Relaxed structures: SiGe

The amount of Ga in SiGe was varied, by putting it in place of one Si atom (site 1 of 5) in cells of 30 and 10 atoms. In each cell the atoms and the lattice relaxed.

SiGe (R3m), relaxed in PBEsol (VASP):
{"group": "R3m", "cell": {"a": 3.919, "c": 47.959}, "sites": [["Ge", "3a", 0, 0, 0.1001], ["Ge", "3a", 0, 0, 0.3004], ["Ge", "3a", 0, 0, 0.5001], ["Ge", "3a", 0, 0, 0.7002], ["Ge", "3a", 0, 0, 0.9492], ["Si", "3a", 0, 0, 0.1501], ["Si", "3a", 0, 0, 0.3502], ["Si", "3a", 0, 0, 0.5503], ["Si", "3a", 0, 0, 0.7502], ["Si", "3a", 0, 0, 0.8991]]}

SiGe (R3m), relaxed in PBE (CP2K):
{"group": "R3m", "cell": {"a": 3.966, "c": 48.554}, "sites": [["Ge", "3a", 0, 0, 0.051], ["Ge", "3a", 0, 0, 0.2998], ["Ge", "3a", 0, 0, 0.4998], ["Ge", "3a", 0, 0, 0.6996], ["Ge", "3a", 0, 0, 0.8998], ["Si", "3a", 0, 0, 0.101], ["Si", "3a", 0, 0, 0.2498], ["Si", "3a", 0, 0, 0.4496], ["Si", "3a", 0, 0, 0.6498], ["Si", "3a", 0, 0, 0.8498]]}

Ga substituting for Si (site 1 of 5) in SiGe (R3m), 6.67% Ga, relaxed in PBEsol (VASP):
30
Lattice="-0.0024 6.8128 0.0001 5.8989 -3.4085 0.0001 -1.9661 -1.1351 -15.9351" pbc="T T T"
Si 3.929 -2.274 -15.128
Si 1.966 1.14 -15.122
Si 0.003 4.54 -15.122
Ge -0.002 0.001 -14.341
Ge 3.931 -0.004 -14.341
Ge 1.966 3.406 -14.328
Si -0.005 0.002 -11.938
Si 3.931 -0.006 -11.938
Si 1.968 3.408 -11.929
Ge 1.959 -1.132 -11.151
Ge 3.931 2.261 -11.151
Ge 0.002 2.272 -11.15
Si 1.971 -1.14 -8.748
Si -0.008 2.267 -8.747
Si 3.931 2.276 -8.748
Ge 3.929 -2.274 -7.974
Ge 1.964 1.134 -7.954
Ge -0.003 4.541 -7.954
Ga 3.934 -2.272 -5.523
Si 1.966 1.135 -5.531
Si -0.001 4.542 -5.531
Si 0.025 -0.016 -4.846
Si 3.93 0.029 -4.846
Si 1.936 3.389 -4.847
Ge 0.015 -0.007 -2.448
Ge 3.933 0.015 -2.448
Ge 1.955 3.4 -2.449
Ge 1.976 -1.141 -1.58
Ge -0.009 2.266 -1.584
Ge 3.931 2.28 -1.579

Ga substituting for Si (site 1 of 5) in SiGe (R3m), 20% Ga, relaxed in PBEsol (VASP):
10
Lattice="1.9648 3.4031 0 -1.9648 3.4031 0 0 -2.2687 16.1574" pbc="T T T"
Si 0 2.269 0.835
Ge 0 4.537 1.632
Si 0 4.537 4.038
Ge 0 0 4.832
Si 0 0 7.239
Ge 0 2.269 8.041
Ga 0 2.269 10.501
Si 0 4.537 11.33
Ge 0 4.537 13.703
Ge 0 0 14.597

Ga substituting for Si (site 1 of 5) in SiGe (R3m), 20% Ga, relaxed in PBE (CP2K):
10
Lattice="1.9915 3.4494 0 -1.9915 3.4494 0 0 -2.2996 16.3881" pbc="T T T"
Si 0 2.3 0.853
Ge 0 4.599 1.661
Si 0 4.599 4.098
Ge 0 0 4.9
Si 0 0 7.337
Ge 0 2.3 8.145
Ga 0 2.3 10.646
Si 0 4.599 11.493
Ge 0 4.599 13.896
Ge 0 0 14.815
